Relaxed structures: AlBN2

One point defect at a time was put into strained AlBN2: B vacancy; O interstitial. The perfect cell has 36 atoms. Its lattice was held, and the atoms relaxed.

A neutral B vacancy in AlBN2 (P3m1), under -1.6% of biaxial strain in the (0001) plane, 36-atom cell, spin-polarized, relaxed in PBEsol (VASP):
{"group": "R3m", "cell": {"a": 8.417, "c": 14.075}, "sites": [["Al", "9b", 0.1087, 0.5543, 0.0539], ["Al", "9b", 0.1099, 0.2197, 0.0572], ["Al", "9b", 0.1108, 0.2215, 0.722], ["B", "3a", 0, 0, 0.5485], ["B", "3a", 0, 0, 0.8843], ["B", "18c", 0.0039, 0.3345, 0.2156], ["N", "3a", 0, 0, 0.1086], ["N", "3a", 0, 0, 0.4384], ["N", "3a", 0, 0, 0.7765], ["N", "9b", 0.0607, 0.5304, 0.9246], ["N", "9b", 0.1074, 0.5537, 0.5884], ["N", "9b", 0.1088, 0.2176, 0.587], ["N", "18c", 0.0008, 0.3335, 0.4423]]}

A neutral O interstitial in AlBN2 (P3m1), under -1.6% of biaxial strain in the (0001) plane, 36-atom cell, relaxed in PBEsol (VASP):
37
Lattice="-4.2083 2.4296 -4.6918 -4.2083 -2.4296 4.6918 0 4.8593 4.6918" pbc="T T T"
Al -4.206 2.386 -2.308
N -4.242 2.4 -0.434
B -7.014 0.454 0.112
B -4.23 0.78 0.102
B -1.381 0.78 0.102
B -2.806 3.209 0.102
B -5.6 3.391 0.116
B -4.237 5.61 0.116
N -7.014 0.756 1.587
N -4.239 0.783 1.6
N -1.373 0.783 1.6
N -5.61 3.227 1.622
N -2.806 3.185 1.627
N -4.214 5.616 1.656
Al -2.806 -0.024 2.264
Al -5.614 -0.043 2.384
Al -7.014 2.386 2.352
Al -4.218 2.394 2.38
Al -1.393 2.394 2.38
Al -5.634 4.833 2.406
Al -2.806 4.809 2.38
O -2.806 -0.81 3.893
N -2.806 0.585 4.186
N -5.577 -0.029 4.258
N -7.014 2.334 4.266
N -4.268 2.464 4.273
N -1.343 2.464 4.273
N -5.623 4.67 4.292
N -2.806 4.845 4.265
B -4.219 0.961 4.808
B -5.583 3.18 4.808
B -2.806 3.256 4.777
N -2.806 3.193 6.25
N -4.21 0.797 6.314
N -5.605 3.187 6.348
Al -4.185 2.403 7.098
N -4.196 2.24 8.983
